TaCoMo (Imma)

TaCoMo was derived from TaCr2 (Fd-3m) by replacing Cr by Mo, then making a 1 + 1 superlattice of Mo and Co (001) planes.

Method
The geometry is from PBEsol (our DFT code, 420 eV cutoff) under symmetry constraints. Single-point runs followed with the hybrid HSE06 (our DFT code). Values from the machine-learned potential PET-OMat-S and r2SCAN (our DFT code) follow a separate relaxation.

Computing times, on virtual CPUs of a shared AMD EPYC server
Method | k-points | One run
PBEsol (our DFT code) | 11×11×11 | 70 s on 1 CPU
r2SCAN (our DFT code) | 11×11×11 | 61 s on 1 CPU
MS-B86bl (VASP) | 11×11×11 | not given
HSE06 (our DFT code) | 10×10×10 | 95 s on 12 CPUs
HISS (our DFT code) | 10×10×10 | 73 s on 12 CPUs
RPA@PBEsol (VASP) | n/a | not given
PET-OMat-S | n/a | under 1 s on 1 CPU
One run is the wall time to compute the 6-atom cell from scratch, at fixed geometry with those k-points, plus any analysis of its bands, orbitals and charges, which differs between methods. The RPA's time for a cell covers about twenty starts of its program, on the primitive cell and several k-meshes, which count as one run.

The properties listed below are for a state with no moment on Co. HSE06 tends to make a metal's bands too wide and its moments too large, so a GGA is often nearer to measurement. The density of states is a broadened average over interpolated bands, and can be 20% or more from the value at the Fermi level itself.

Structure
The crystal is orthorhombic (Imma). Its primitive cell in POSCAR format:
TaCoMo
1.0
4.9785 0 0
0 4.9334 0
2.4893 2.4667 3.5186
Co Mo Ta
2 2 2
Direct
0.625 0.875 0.25
0.125 0.875 0.25
0.125 0.375 0.75
0.125 0.875 0.75
0.75 0.25 0.4999
0.5 0.5 0.0001

Properties
Formation energy (eV/atom): PBEsol gives −0.066, PET-OMat-S gives −0.066, r2SCAN gives 0.038
Volume per atom (Å³): PBEsol gives 14.40, PET-OMat-S gives 14.89, r2SCAN gives 14.62
Bulk modulus (GPa): PET-OMat-S gives 213, r2SCAN gives 252
Density of states within 0.4 eV of E_F (states/eV per atom): PBEsol gives 1.17, HSE06 gives 0.70, r2SCAN gives 1.10
Shear modulus (GPa): PET-OMat-S gives 78, r2SCAN gives 92
Debye temperature from elasticity (K): PET-OMat-S gives 339, r2SCAN gives 368

It has no band gap in PBEsol, and the states at the Fermi level are mainly Co d, Ta d and Mo d. It has none in HSE06 or HISS either.

Stability
At 0 K, r2SCAN finds no imaginary vibration at the zone centre. The RPA's numerical error is about 5 meV per atom in a crystal with a clear gap and 15 in one without (40 in a magnetic metal), or at times three times that, so it doesn't resolve smaller differences. Its formation energies count from magnetic elements whose own energies can be 0.1 to 0.2 eV per atom off. In RPA@PBEsol (VASP), at the PBEsol geometry and so with some strain energy, this crystal's formation energy from the elements is 0.003 eV/atom.